Relaxed structures: HfZr3O8

In HfZr3O8, one Zr atom in 6 (site 2 of 2) was replaced by Ti, V or Y. All runs used one cell of 24 atoms, in which the atoms and the lattice relaxed.

Ti substituting for Zr (site 2 of 2) in HfZr3O8 (Pmm2), 1 in 6, relaxed in r2SCAN (VASP):
{"group": "Amm2", "cell": {"a": 7.274, "b": 7.038, "c": 10.44}, "sites": [["Hf", "2a", 0, 0, 0.5076], ["Hf", "2a", 0, 0, 0.9917], ["O", "4c", 0.207, 0, 0.6573], ["O", "4c", 0.2437, 0, 0.9025], ["O", "4c", 0.2629, 0, 0.4083], ["O", "4c", 0.2868, 0, 0.1531], ["O", "4d", 0, 0.2299, 0.1015], ["O", "4d", 0, 0.2306, 0.3534], ["O", "4e", 0.5, 0.2178, 0.5875], ["O", "4e", 0.5, 0.2317, 0.8414], ["Ti", "2b", 0.5, 0, 0.486], ["Zr", "2b", 0.5, 0, 0.9986], ["Zr", "8f", 0.2481, 0.2496, 0.7515]]}

V substituting for Zr (site 2 of 2) in HfZr3O8 (Pmm2), 1 in 6, spin-polarized, relaxed in r2SCAN (VASP):
{"group": "Amm2", "cell": {"a": 7.264, "b": 7.029, "c": 10.449}, "sites": [["Hf", "2a", 0, 0, 0.509], ["Hf", "2a", 0, 0, 0.9912], ["O", "4c", 0.2028, 0, 0.6587], ["O", "4c", 0.2432, 0, 0.9022], ["O", "4c", 0.2668, 0, 0.4108], ["O", "4c", 0.2891, 0, 0.1539], ["O", "4d", 0, 0.2263, 0.3534], ["O", "4d", 0, 0.2286, 0.1014], ["O", "4e", 0.5, 0.2147, 0.5858], ["O", "4e", 0.5, 0.2309, 0.8414], ["V", "2b", 0.5, 0, 0.481], ["Zr", "2b", 0.5, 0, 0.9989], ["Zr", "8f", 0.249, 0.2488, 0.7512]]}

V substituting for Zr (site 2 of 2) in HfZr3O8 (Pmm2), 1 in 6, spin-polarized, relaxed in PBEsol (VASP):
{"group": "Amm2", "cell": {"a": 7.239, "b": 6.999, "c": 10.375}, "sites": [["Hf", "2a", 0, 0, 0.5088], ["Hf", "2a", 0, 0, 0.9913], ["O", "4c", 0.2041, 0, 0.6573], ["O", "4c", 0.2434, 0, 0.9007], ["O", "4c", 0.2666, 0, 0.4092], ["O", "4c", 0.2888, 0, 0.1523], ["O", "4d", 0, 0.2273, 0.3551], ["O", "4d", 0, 0.2285, 0.1038], ["O", "4e", 0.5, 0.2143, 0.5869], ["O", "4e", 0.5, 0.232, 0.8429], ["V", "2b", 0.5, 0, 0.4804], ["Zr", "2b", 0.5, 0, 0.9987], ["Zr", "8f", 0.249, 0.2489, 0.7511]]}

Y substituting for Zr (site 2 of 2) in HfZr3O8 (Pmm2), 1 in 6, spin-polarized, relaxed in r2SCAN (VASP):
{"group": "Amm2", "cell": {"a": 7.259, "b": 7.281, "c": 10.427}, "sites": [["Hf", "2a", 0, 0, 0.5033], ["Hf", "2a", 0, 0, 0.995], ["O", "4c", 0.2292, 0, 0.3936], ["O", "4c", 0.2301, 0, 0.1507], ["O", "4c", 0.2455, 0, 0.6534], ["O", "4c", 0.2552, 0, 0.9046], ["O", "4d", 0, 0.2252, 0.8395], ["O", "4d", 0, 0.2485, 0.587], ["O", "4e", 0.5, 0.2333, 0.113], ["O", "4e", 0.5, 0.2489, 0.355], ["Y", "2b", 0.5, 0, 0.5036], ["Zr", "2b", 0.5, 0, 0.0023], ["Zr", "8f", 0.2556, 0.2474, 0.2505]]}

Y substituting for Zr (site 2 of 2) in HfZr3O8 (Pmm2), 1 in 6, spin-polarized, relaxed in PBEsol (VASP):
{"group": "Amm2", "cell": {"a": 7.229, "b": 7.251, "c": 10.316}, "sites": [["Hf", "2a", 0, 0, 0.5028], ["Hf", "2a", 0, 0, 0.9963], ["O", "4c", 0.2312, 0, 0.3916], ["O", "4c", 0.2314, 0, 0.148], ["O", "4c", 0.2455, 0, 0.6514], ["O", "4c", 0.2548, 0, 0.9019], ["O", "4d", 0, 0.2282, 0.8442], ["O", "4d", 0, 0.2477, 0.5919], ["O", "4e", 0.5, 0.2339, 0.1132], ["O", "4e", 0.5, 0.2499, 0.8553], ["Y", "2b", 0.5, 0, 0.5029], ["Zr", "2b", 0.5, 0, 0.0015], ["Zr", "8f", 0.2537, 0.2477, 0.2503]]}
